Relaxed structures: Sn5Ge11

One point defect at a time was put into Sn5Ge11: Ge vacancy (site 4 of 7); Sn vacancy (site 1 of 3); Sn vacancy (site 2 of 3). The perfect cell has 32 atoms. Its lattice was held, and the atoms relaxed.

Sn5Ge11 (Pmm2), relaxed in PBEsol:
{"group": "Pmm2", "cell": {"a": 4.208, "b": 16.851, "c": 5.954}, "sites": [["Ge", "1a", 0, 0, 0.255], ["Ge", "1b", 0, 0.5, 0.2154], ["Ge", "1c", 0.5, 0, 0.483], ["Ge", "2g", 0, 0.1202, 0.0187], ["Ge", "2g", 0, 0.3787, 0.9824], ["Ge", "2h", 0.5, 0.2558, 0.519], ["Ge", "2h", 0.5, 0.3757, 0.7525], ["Sn", "1d", 0.5, 0.5, 0.4804], ["Sn", "2g", 0, 0.2535, 0.2552], ["Sn", "2h", 0.5, 0.1236, 0.7552]]}

A neutral Ge vacancy (site 4 of 7) in Sn5Ge11 (Pmm2), 32-atom cell, relaxed in PBEsol:
31
Lattice="-4.2078 0 -5.954 4.2078 0 -5.954 0 -16.8508 0" pbc="T T T"
Ge 0.002 -1.984 -11.817
Ge 0.009 -8.518 -10.608
Ge -0.025 -16.745 -10.464
Sn 0.001 -4.266 -10.408
Sn 0.321 -12.632 -10.156
Ge -2.104 -12.553 -8.912
Ge -2.104 -4.323 -8.818
Ge 2.104 -4.312 -8.797
Sn 2.104 -14.09 -7.654
Sn -2.104 -2.051 -7.456
Sn 2.104 -1.935 -7.477
Sn -2.104 -14.723 -7.404
Ge 2.104 -11.049 -7.402
Ge -2.104 -10.615 -7.386
Ge -2.104 -6.367 -7.435
Ge 2.104 -6.433 -7.431
Ge -0.02 -10.615 -5.997
Ge -0.012 -6.44 -6.034
Ge 0.067 -14.678 -5.906
Ge 4.141 -14.678 -5.906
Ge -0.002 -1.984 -5.863
Ge -0.009 -8.518 -4.655
Ge 0.025 -16.745 -4.51
Sn -0.001 -4.266 -4.454
Sn -0.321 -12.632 -4.202
Ge 2.104 -16.793 -3.112
Ge -2.104 -16.549 -3.114
Sn 2.104 -8.507 -3.062
Sn -2.104 -8.718 -3.005
Ge 0.012 -6.44 -0.08
Ge 0.02 -10.615 -0.043

A neutral Sn vacancy (site 1 of 3) in Sn5Ge11 (Pmm2), 32-atom cell, relaxed in PBEsol:
{"group": "Amm2", "cell": {"a": 16.851, "b": 8.416, "c": 11.908}, "sites": [["Ge", "2a", 0, 0, 0.0078], ["Ge", "2a", 0, 0, 0.5103], ["Ge", "4c", 0.2601, 0, 0.4919], ["Ge", "4c", 0.2776, 0, 0.9879], ["Ge", "4c", 0.3799, 0, 0.3731], ["Ge", "4c", 0.4106, 0, 0.8764], ["Ge", "4d", 0, 0.2496, 0.6263], ["Ge", "4e", 0.5, 0.1999, 0.1185], ["Ge", "8f", 0.1236, 0.2498, 0.242], ["Ge", "8f", 0.3898, 0.2474, 0.2564], ["Sn", "2b", 0.5, 0, 0.5195], ["Sn", "4c", 0.126, 0, 0.3763], ["Sn", "4c", 0.1338, 0, 0.878], ["Sn", "8f", 0.2598, 0.2491, 0.1255]]}

A neutral Sn vacancy (site 2 of 3) in Sn5Ge11 (Pmm2), 32-atom cell, relaxed in PBEsol:
31
Lattice="-4.2078 0 -5.954 4.2078 0 -5.954 0 -16.8508 0" pbc="T T T"
Ge 0 -1.872 -11.801
Ge 0 -8.631 -10.688
Ge 0 -16.464 -10.557
Ge 0 -12.995 -10.506
Sn 0 -4.251 -10.476
Ge -1.991 -12.731 -8.934
Ge 1.991 -12.731 -8.934
Ge -2.106 -4.346 -8.867
Ge 2.106 -4.346 -8.867
Ge -2.105 -10.712 -7.48
Ge 2.105 -10.712 -7.48
Ge -2.105 -6.405 -7.49
Ge 2.105 -6.405 -7.49
Sn -2.114 -2.068 -7.485
Sn 2.114 -2.068 -7.485
Sn -2.437 -14.803 -7.244
Sn 2.437 -14.803 -7.244
Ge 0 -10.611 -6.104
Ge 0 -6.464 -6.102
Ge 0 -14.897 -5.99
Ge 0 -2.035 -5.898
Ge 0 -8.539 -4.736
Sn 0 -4.309 -4.509
Ge 0 -0.005 -4.458
Sn 0 -12.714 -4.448
Ge -2.112 -16.765 -3.123
Ge 2.112 -16.765 -3.123
Sn -2.097 -8.564 -3.119
Sn 2.097 -8.564 -3.119
Ge 0 -10.822 -0.072
Ge 0 -6.491 -0.128
